Relaxed structures: Hf2S3O

Biaxial strain was applied to Hf2S3O in the (100) plane. Positive strain is tensile. Indices refer to the conventional cell of the ordered crystal (P21). The atoms and the rest of the lattice relaxed, so that the only stress is the imposed one.

Hf2S3O (P21), -0.8% biaxial strain in the (100) plane, relaxed in PBE (GPAW):
{"group": "P2_1", "cell": {"a": 5.896, "b": 5.935, "c": 6.548, "beta": 95.53}, "sites": [["Hf", "2a", 0.2615, 0.8055, 0.6219], ["Hf", "2a", 0.3082, 0.248, 0.9712], ["O", "2a", 0.4741, 0.9689, 0.8523], ["S", "2a", 0.0405, 0.1496, 0.6384], ["S", "2a", 0.0671, 0.6242, 0.8978], ["S", "2a", 0.4605, 0.9778, 0.304]]}

Hf2S3O (P21), -1.6% biaxial strain in the (100) plane, relaxed in PBE (GPAW):
{"group": "P2_1", "cell": {"a": 5.949, "b": 5.887, "c": 6.495, "beta": 95.6}, "sites": [["Hf", "2a", 0.2614, 0.3034, 0.6213], ["Hf", "2a", 0.3075, 0.7478, 0.9728], ["O", "2a", 0.4744, 0.4694, 0.8508], ["S", "2a", 0.0439, 0.6512, 0.6372], ["S", "2a", 0.0685, 0.1252, 0.8997], ["S", "2a", 0.4588, 0.477, 0.3031]]}

Hf2S3O (P21), -2.4% biaxial strain in the (100) plane, relaxed in PBE (GPAW):
{"group": "P2_1", "cell": {"a": 6.004, "b": 5.839, "c": 6.442, "beta": 95.69}, "sites": [["Hf", "2a", 0.2613, 0.3007, 0.6209], ["Hf", "2a", 0.307, 0.7476, 0.9741], ["O", "2a", 0.4746, 0.4696, 0.8493], ["S", "2a", 0.0483, 0.6533, 0.6352], ["S", "2a", 0.07, 0.1268, 0.9024], ["S", "2a", 0.457, 0.4761, 0.3023]]}

Hf2S3O (P21), -2.4% biaxial strain in the (100) plane, other dimensions held, relaxed in PBE (GPAW):
{"group": "P2_1", "cell": {"a": 5.843, "b": 5.839, "c": 6.442, "beta": 95.34}, "sites": [["Hf", "2a", 0.2642, 0.3029, 0.6182], ["Hf", "2a", 0.3081, 0.7466, 0.9735], ["O", "2a", 0.4804, 0.4717, 0.8458], ["S", "2a", 0.0423, 0.6512, 0.6383], ["S", "2a", 0.0711, 0.1264, 0.9007], ["S", "2a", 0.4549, 0.4752, 0.3003]]}
